Relaxed structures: In2Al3As4Bi

In In2Al3As4Bi, a fraction x of the Al atoms was replaced by Ga. Every composition used one cell of 20 atoms with 6 of these sites, and the atoms and the lattice relaxed.

In2Al3As4Bi (I-4m2), relaxed in r2SCAN (VASP):
{"group": "I-4m2", "cell": {"a": 4.225, "c": 29.913}, "sites": [["Al", "2a", 0, 0, 0], ["Al", "4e", 0, 0, 0.1943], ["As", "4f", 0, 0.5, 0.0442], ["As", "4f", 0, 0.5, 0.6498], ["Bi", "2c", 0, 0.5, 0.25], ["In", "4e", 0, 0, 0.4032]]}

In4Al5GaAs8Bi2 (C2), relaxed in PBEsol (GPAW):
{"group": "C2", "cell": {"a": 5.969, "b": 29.805, "c": 5.969, "beta": 90.04}, "sites": [["Al", "2a", 0, 0.1929, 0], ["Al", "2a", 0, 0.8059, 0], ["Al", "2a", 0, 0.9999, 0], ["Al", "2b", 0, 0.3059, 0.5], ["Al", "2b", 0, 0.5, 0.5], ["As", "4c", 0.2484, 0.6492, 0.2516], ["As", "4c", 0.2497, 0.0444, 0.2498], ["As", "4c", 0.2498, 0.4556, 0.25], ["As", "4c", 0.2498, 0.8507, 0.2501], ["Bi", "4c", 0.2467, 0.25, 0.2468], ["Ga", "2b", 0, 0.6958, 0.5], ["In", "2a", 0, 0.4032, 0], ["In", "2a", 0, 0.5967, 0], ["In", "2b", 0, 0.0968, 0.5], ["In", "2b", 0, 0.9033, 0.5]]}

In2AlGa2As4Bi (C2221), relaxed in PBEsol (GPAW):
{"group": "C222_1", "cell": {"a": 5.972, "b": 29.91, "c": 5.969}, "sites": [["Al", "4b", 0, 0.0571, 0.75], ["As", "8c", 0.2482, 0.3994, 0.5016], ["As", "8c", 0.2495, 0.205, 0.5003], ["Bi", "4a", 0.2439, 0, 0.5], ["Ga", "4b", 0, 0.2501, 0.75], ["Ga", "4b", 0, 0.4458, 0.75], ["In", "4b", 0, 0.1529, 0.25], ["In", "4b", 0, 0.347, 0.25]]}

In4AlGa5As8Bi2 (C2), relaxed in PBEsol (GPAW):
{"group": "C2", "cell": {"a": 5.972, "b": 29.897, "c": 5.972, "beta": 90.01}, "sites": [["Al", "2b", 0, 0.6929, 0.5], ["As", "4c", 0.2483, 0.1495, 0.7517], ["As", "4c", 0.2497, 0.545, 0.7498], ["As", "4c", 0.2498, 0.955, 0.75], ["As", "4c", 0.2498, 0.3507, 0.7501], ["Bi", "4c", 0.247, 0.7501, 0.747], ["Ga", "2a", 0, 0.0001, 0], ["Ga", "2a", 0, 0.1959, 0], ["Ga", "2a", 0, 0.8054, 0], ["Ga", "2b", 0, 0.3054, 0.5], ["Ga", "2b", 0, 0.4999, 0.5], ["In", "2a", 0, 0.403, 0], ["In", "2a", 0, 0.597, 0], ["In", "2b", 0, 0.097, 0.5], ["In", "2b", 0, 0.9029, 0.5]]}

In2Ga3As4Bi (F222), relaxed in r2SCAN (VASP):
{"group": "F222", "cell": {"a": 5.973, "b": 5.977, "c": 30.014}, "sites": [["As", "8h", 0.25, 0.25, 0.0447], ["As", "8h", 0.25, 0.25, 0.6497], ["Bi", "4c", 0.25, 0.25, 0.25], ["Ga", "4a", 0, 0, 0], ["Ga", "8g", 0, 0, 0.1945], ["In", "8g", 0, 0, 0.403]]}

In2Ga3As4Bi (started in F222), relaxed in PBEsol (GPAW):
{"group": "I-4m2", "cell": {"a": 4.224, "c": 29.887}, "sites": [["As", "4f", 0, 0.5, 0.045], ["As", "4f", 0, 0.5, 0.6494], ["Bi", "2c", 0, 0.5, 0.25], ["Ga", "2a", 0, 0, 0], ["Ga", "4e", 0, 0, 0.1947], ["In", "4e", 0, 0, 0.4029]]}
